Computed properties of NaInFe4O8 (F-43m)

This crystal was modelled from LiInFe4O8 (F-43m; itself made from CdGa2O4 by substitution) by replacing Li by Na.

How was it computed?
PBEsol: plane-wave DFT (VASP), gave the structure
MACE-MPA-0: machine-learned potential, relaxed for itself
rSCAN: meta-GGA DFT (VASP), at the PBEsol geometry

Computing times, on virtual CPUs of a shared server
Method | k-points | One run
PBEsol (VASP) | 7×7×7 | 3.1 min on 4 CPUs
rSCAN (VASP) | 7×7×7 | 5.2 min on 4 CPUs
MACE-MPA-0 | n/a | under 1 s on 1 CPU
One run is the wall time to compute the 14-atom cell from scratch, at fixed geometry with those k-points, plus any analysis of its bands, orbitals and charges, which differs between methods.

The density of states is a broadened average over interpolated bands, and can be 20% or more from the value at the Fermi level itself. In a related crystal, the spin moment per atom and density of states within 0.4 eV of E_F still moved on a denser k-mesh. Bulk NaInFe4O8 was computed with parallel spins. At its relaxed geometry under PBEsol, one antiparallel start ends about 185 meV per magnetic atom lower, so the moment, gap and stability given are not the ground state's. A review of the runs doubts the density of states, as the average over energy may be far from the value at the Fermi level itself, and can even change the other way.

What does the calculation predict?
Property | Method and value
Band gap (eV) | PBEsol gives 0.00, rSCAN gives 0.44
Formation energy (eV/atom) | PBEsol gives −1.257
Spin moment per atom (μB) | PBEsol gives 1.22, rSCAN gives 1.43
Volume per atom (Å³) | PBEsol gives 11.38, MACE-MPA-0 gives 12.14
Bulk modulus (GPa) | MACE-MPA-0 gives 126
Density of states within 0.4 eV of E_F (states/eV per atom) | PBEsol gives 0.83

It has no band gap in PBEsol, and the states at the Fermi level are mainly Fe d and O p.

What is known of its stability?
At 0 K, MACE-MPA-0 finds no imaginary vibration at the zone centre.

Where are the atoms?
Cubic, F-43m (No. 216), with a = 8.604 Å
Na 4d (1/4, 1/4, 3/4)
O 16e (0.107, 0.107, 0.893), 16e (0.139, 0.139, 0.361)
Fe 16e (0.121, 0.121, 0.121)
In 4b (0, 0, 1/2)